Relaxed structures: Al6PAs5

In Al6PAs5, one As atom in 10 (site 1 of 3) was replaced by Sn, Sb or Te. All runs used one cell of 24 atoms, in which the atoms and the lattice relaxed.

Al6PAs5 (C222), relaxed in r2SCAN+rVV10:
{"group": "C222", "cell": {"a": 5.635, "b": 16.875, "c": 5.635}, "sites": [["Al", "4k", 0.25, 0.25, 0.7474], ["Al", "8l", 0.2455, 0.4185, 0.2447], ["As", "2d", 0, 0, 0.5], ["As", "4g", 0, 0.1662, 0], ["As", "4h", 0, 0.3347, 0.5], ["P", "2b", 0, 0.5, 0]]}

Sn substituting for As (site 1 of 3) in Al6PAs5 (C222), 1 in 10, spin-polarized, relaxed in r2SCAN:
24
Lattice="5.6528 -0.0074 -5.6649 -5.6528 0.0074 -5.6649 -2.8373 8.628 0" pbc="T T T"
Al -1.434 1.383 -9.885
Al -1.404 7.245 -9.885
As -0.016 2.902 -8.544
As -2.821 5.726 -8.544
Al 1.488 1.507 -7.198
Al -4.326 7.121 -7.198
Al -4.219 1.409 -7.105
Al -1.419 4.314 -7.074
Al 1.382 7.219 -7.105
As 2.857 2.819 -5.658
As -2.873 2.905 -5.668
As 0.036 5.723 -5.668
As -5.695 5.809 -5.658
Sn 0 0 -5.647
Al 1.435 4.26 -4.284
Al -4.272 4.368 -4.284
Al -1.502 1.538 -4.153
Al -1.335 7.09 -4.153
P -2.823 0.006 -2.831
As 0.005 2.91 -2.783
As -2.842 5.718 -2.783
P -0.014 8.622 -2.831
Al -1.419 4.314 -1.349
As 0 0 -0.001

Sn substituting for As (site 1 of 3) in Al6PAs5 (C222), 1 in 10, spin-polarized, relaxed in PBEsol:
24
Lattice="5.638 -0.0117 -5.6659 -5.638 0.0117 -5.6659 -2.8364 8.6178 0" pbc="T T T"
Al -1.436 1.376 -9.887
Al -1.4 7.242 -9.887
As -0.025 2.903 -8.555
As -2.812 5.715 -8.555
Al 1.471 1.498 -7.217
Al -4.308 7.12 -7.217
Al -4.205 1.407 -7.106
Al -1.418 4.309 -7.072
Al 1.368 7.211 -7.106
As 2.839 2.798 -5.663
As -2.865 2.898 -5.665
As 0.028 5.72 -5.665
As -5.675 5.82 -5.663
Sn 0 0 -5.642
Al 1.427 4.247 -4.291
Al -4.263 4.37 -4.291
Al -1.493 1.537 -4.145
Al -1.343 7.081 -4.145
P -2.814 0.009 -2.831
As 0.006 2.912 -2.773
As -2.842 5.706 -2.773
P -0.022 8.609 -2.831
Al -1.418 4.309 -1.336
As 0 0 -0.001

Sn substituting for As (site 1 of 3) in Al6PAs5 (C222), 1 in 10, spin-polarized, relaxed in r2SCAN+rVV10:
24
Lattice="5.6381 -0.0077 -5.6504 -5.6381 0.0077 -5.6504 -2.8304 8.6104 0" pbc="T T T"
Al -1.43 1.379 -9.859
Al -1.401 7.232 -9.859
As -0.017 2.896 -8.524
As -2.814 5.714 -8.524
Al 1.483 1.505 -7.181
Al -4.314 7.106 -7.181
Al -4.208 1.406 -7.087
Al -1.415 4.305 -7.056
Al 1.378 7.205 -7.087
As -2.867 2.899 -5.654
As 0.036 5.711 -5.654
Sn 0 0 -5.631
As 2.85 2.811 -5.644
As -5.68 5.799 -5.644
Al 1.432 4.25 -4.274
Al -4.262 4.361 -4.274
Al -1.499 1.537 -4.142
Al -1.331 7.073 -4.142
P -2.816 0.007 -2.824
As 0.005 2.906 -2.775
As -2.836 5.704 -2.775
P -0.015 8.604 -2.824
Al -1.415 4.305 -1.343
As 0 0 -0.001

Sb substituting for As (site 1 of 3) in Al6PAs5 (C222), 1 in 10, relaxed in r2SCAN:
24
Lattice="5.69 0 -5.6895 -5.69 0 -5.6895 -2.845 8.512 0" pbc="T T T"
Al -1.44 1.376 -9.926
Al -1.405 7.136 -9.926
As -0.003 2.857 -8.563
As -2.842 5.655 -8.563
Al 1.512 1.46 -7.217
Al -4.357 7.052 -7.217
Al -4.246 1.386 -7.137
Al -1.422 4.256 -7.099
Al 1.401 7.126 -7.137
Sb 0 0 -5.689
As -2.873 2.845 -5.691
As 2.873 2.8 -5.687
As -5.718 5.712 -5.687
As 0.028 5.667 -5.691
Al 1.439 4.221 -4.298
Al -4.284 4.291 -4.298
Al -1.517 1.471 -4.168
Al -1.328 7.041 -4.168
P 2.844 0.002 -2.845
As 0.003 2.856 -2.816
As -2.848 5.656 -2.816
P -5.689 8.51 -2.845
Al -1.422 4.256 -1.374
As 0 0 0

Sb substituting for As (site 1 of 3) in Al6PAs5 (C222), 1 in 10, relaxed in PBEsol:
24
Lattice="5.6857 0.0001 -5.6849 -5.6857 -0.0001 -5.6849 -2.8428 8.4981 0" pbc="T T T"
Al -1.439 1.371 -9.915
Al -1.404 7.127 -9.915
As -0.003 2.855 -8.557
As -2.839 5.643 -8.557
Al 1.511 1.457 -7.215
Al -4.354 7.042 -7.215
Al -4.242 1.382 -7.133
Al -1.421 4.249 -7.09
Al 1.399 7.116 -7.133
Sb 0 0 -5.684
As -2.871 2.838 -5.687
As 2.871 2.79 -5.683
As -5.714 5.708 -5.683
As 0.029 5.66 -5.687
Al 1.439 4.213 -4.297
Al -4.282 4.286 -4.297
Al -1.516 1.468 -4.162
Al -1.326 7.03 -4.162
P 2.841 0.004 -2.843
As 0.003 2.853 -2.813
As -2.846 5.645 -2.813
P -5.684 8.494 -2.843
Al -1.421 4.249 -1.368
As 0 0 0

Sb substituting for As (site 1 of 3) in Al6PAs5 (C222), 1 in 10, relaxed in r2SCAN+rVV10:
24
Lattice="5.6772 0 -5.6766 -5.6772 0 -5.6766 -2.8386 8.4916 0" pbc="T T T"
Al -1.436 1.372 -9.903
Al -1.403 7.12 -9.903
As -0.003 2.851 -8.544
As -2.836 5.64 -8.544
Al 1.508 1.457 -7.202
Al -4.347 7.034 -7.202
Al -4.237 1.383 -7.121
Al -1.419 4.246 -7.082
Al 1.398 7.109 -7.121
Sb 0 0 -5.676
As -2.867 2.839 -5.679
As 2.867 2.792 -5.674
As -5.705 5.699 -5.674
As 0.028 5.653 -5.679
Al 1.436 4.21 -4.289
Al -4.275 4.281 -4.289
Al -1.514 1.468 -4.158
Al -1.325 7.023 -4.158
P 2.837 0.003 -2.839
As 0.003 2.85 -2.809
As -2.841 5.641 -2.809
P -5.676 8.489 -2.839
Al -1.419 4.246 -1.369
As 0 0 0

Sb substituting for As (site 1 of 3) in Al6PAs5 (C222), 1 in 10, relaxed in HSE06:
24
Lattice="5.6895 0 -5.689 -5.6895 0 -5.689 -2.8448 8.5223 0" pbc="T T T"
Al -1.44 1.376 -9.923
Al -1.404 7.146 -9.923
As -0.003 2.86 -8.562
As -2.842 5.662 -8.562
Al 1.511 1.459 -7.217
Al -4.356 7.063 -7.217
Al -4.245 1.386 -7.138
Al -1.422 4.261 -7.097
Al 1.4 7.136 -7.138
Sb 0 0 -5.689
As -2.872 2.847 -5.691
As 2.872 2.802 -5.687
As -5.717 5.72 -5.687
As 0.028 5.676 -5.691
Al 1.439 4.227 -4.298
Al -4.284 4.295 -4.298
Al -1.516 1.47 -4.167
Al -1.328 7.052 -4.167
P 2.844 0.002 -2.845
As 0.003 2.859 -2.816
As -2.847 5.663 -2.816
P -5.688 8.52 -2.845
Al -1.422 4.261 -1.373
As 0 0 0

Te substituting for As (site 1 of 3) in Al6PAs5 (C222), 1 in 10, relaxed in r2SCAN:
24
Lattice="5.6846 0.0036 -5.7133 -5.6846 -0.0036 -5.7133 -2.8368 8.4398 0" pbc="T T T"
As 0 0 -11.425
Al -1.437 1.37 -9.974
Al -1.399 7.07 -9.974
P -2.841 0.032 -8.571
As -0.013 2.826 -8.596
As -2.824 5.613 -8.596
P 0.004 8.408 -8.571
Al 1.574 1.504 -7.308
Al -4.411 6.936 -7.308
Al -4.244 1.371 -7.163
Al 1.408 7.069 -7.163
Al -1.418 4.22 -7.131
Te 0 0 -5.711
As -2.863 2.812 -5.725
As 2.865 2.795 -5.704
As -5.702 5.645 -5.704
As 0.027 5.627 -5.725
Al -4.268 4.236 -4.299
Al 1.431 4.204 -4.299
Al -1.578 1.507 -4.118
Al -1.259 6.933 -4.118
As 0.016 2.822 -2.833
As -2.852 5.617 -2.833
Al -1.418 4.22 -1.407

Te substituting for As (site 1 of 3) in Al6PAs5 (C222), 1 in 10, relaxed in PBEsol:
24
Lattice="5.6795 0.0041 -5.7107 -5.6795 -0.0041 -5.7107 -2.8335 8.4201 0" pbc="T T T"
As 0 0 -11.42
Al -1.436 1.365 -9.969
Al -1.397 7.055 -9.969
P -2.839 0.037 -8.567
As -0.016 2.821 -8.593
As -2.818 5.599 -8.593
P 0.005 8.383 -8.567
Al 1.573 1.499 -7.306
Al -4.407 6.921 -7.306
Al -4.241 1.365 -7.161
Al 1.408 7.055 -7.161
Al -1.417 4.21 -7.126
Te 0 0 -5.708
As -2.861 2.802 -5.725
As 2.863 2.788 -5.7
As -5.696 5.632 -5.7
As 0.027 5.618 -5.725
Al -4.262 4.223 -4.299
Al 1.429 4.197 -4.299
Al -1.577 1.502 -4.113
Al -1.257 6.918 -4.113
As 0.018 2.818 -2.832
As -2.852 5.602 -2.832
Al -1.417 4.21 -1.406

Te substituting for As (site 1 of 3) in Al6PAs5 (C222), 1 in 10, relaxed in r2SCAN+rVV10:
24
Lattice="5.672 0.0037 -5.7015 -5.672 -0.0037 -5.7015 -2.8305 8.4171 0" pbc="T T T"
As 0 0 -11.402
Al -1.434 1.366 -9.954
Al -1.397 7.051 -9.954
P -2.835 0.033 -8.553
As -0.014 2.819 -8.578
As -2.816 5.598 -8.578
P 0.005 8.384 -8.553
Al 1.57 1.5 -7.293
Al -4.4 6.918 -7.293
Al -4.236 1.367 -7.148
Al -1.415 4.209 -7.116
Al 1.405 7.05 -7.148
Te 0 0 -5.699
As -2.857 2.805 -5.714
As 2.859 2.787 -5.692
As -5.689 5.63 -5.692
As 0.027 5.613 -5.714
Al -4.258 4.225 -4.291
Al 1.428 4.193 -4.291
Al -1.574 1.503 -4.11
Al -1.257 6.914 -4.11
As 0.016 2.816 -2.828
As -2.847 5.601 -2.828
Al -1.415 4.209 -1.403

Te substituting for As (site 1 of 3) in Al6PAs5 (C222), 1 in 10, relaxed in HSE06:
24
Lattice="5.6816 0.0012 -5.6741 -5.6816 -0.0012 -5.6741 -2.8389 8.5083 0" pbc="T T T"
Al -1.438 1.376 -9.903
Al -1.4 7.132 -9.903
P -2.841 0.027 -8.512
As -0.015 2.845 -8.535
As -2.824 5.664 -8.535
P 0.002 8.481 -8.512
Al 1.575 1.516 -7.253
Al -4.414 6.992 -7.253
Al -4.242 1.381 -7.118
Al -1.419 4.254 -7.086
Al 1.403 7.127 -7.118
Te 0 0 -5.674
As -2.864 2.835 -5.69
As 2.864 2.816 -5.659
As -5.703 5.692 -5.659
As 0.025 5.673 -5.69
Al 1.428 4.242 -4.269
Al -4.267 4.266 -4.269
Al -1.576 1.521 -4.095
Al -1.263 6.987 -4.095
As 0.016 2.847 -2.814
As -2.855 5.661 -2.814
Al -1.419 4.254 -1.397
As 0 0 -0.001
